Relaxed structures: PbTe

Films of PbTe with (110) faces were cut to different thicknesses. Each has the bulk's composition, and bare surfaces. The in-plane lattice was held at the bulk's, and all atoms relaxed.

The (110) surface of PbTe (Fm-3m), 6.8 Å film, relaxed in r2SCAN (VASP):
6
Lattice="4.6217 0 0 0 6.5361 0 0 0 17.5554" pbc="T T F"
Te 2.311 3.268 6.514
Pb 2.311 0 6.647
Te 0 0 8.778
Pb 0 3.268 8.778
Pb 2.311 0 10.909
Te 2.311 3.268 11.041

The (110) surface of PbTe (Fm-3m), 9.1 Å film, relaxed in r2SCAN (VASP):
8
Lattice="4.6217 0 0 0 6.5361 0 0 0 19.8332" pbc="T T F"
Te 2.311 3.268 6.334
Pb 2.311 0 6.699
Pb 0 3.268 8.35
Te 0 0 8.695
Te 2.311 3.268 11.138
Pb 2.311 0 11.483
Pb 0 3.268 13.134
Te 0 0 13.499

The (110) surface of PbTe (Fm-3m), 11.4 Å film, relaxed in r2SCAN (VASP):
10
Lattice="4.6217 0 0 0 6.5361 0 0 0 22.1109" pbc="T T F"
Te 2.311 3.268 6.453
Pb 2.311 0 6.645
Pb 0 3.268 8.594
Te 0 0 8.703
Pb 2.311 0 11.055
Te 2.311 3.268 11.055
Te 0 0 13.408
Pb 0 3.268 13.517
Pb 2.311 0 15.465
Te 2.311 3.268 15.658

The (110) surface of PbTe (Fm-3m), 13.7 Å film, relaxed in r2SCAN (VASP):
12
Lattice="4.6217 0 0 0 6.5361 0 0 0 24.3886" pbc="T T F"
Te 2.311 3.268 6.271
Pb 2.311 0 6.622
Pb 0 3.268 8.31
Te 0 0 8.628
Te 2.311 3.268 11.011
Pb 2.311 0 11.309
Pb 0 3.268 13.08
Te 0 0 13.378
Te 2.311 3.268 15.76
Pb 2.311 0 16.079
Pb 0 3.268 17.767
Te 0 0 18.117
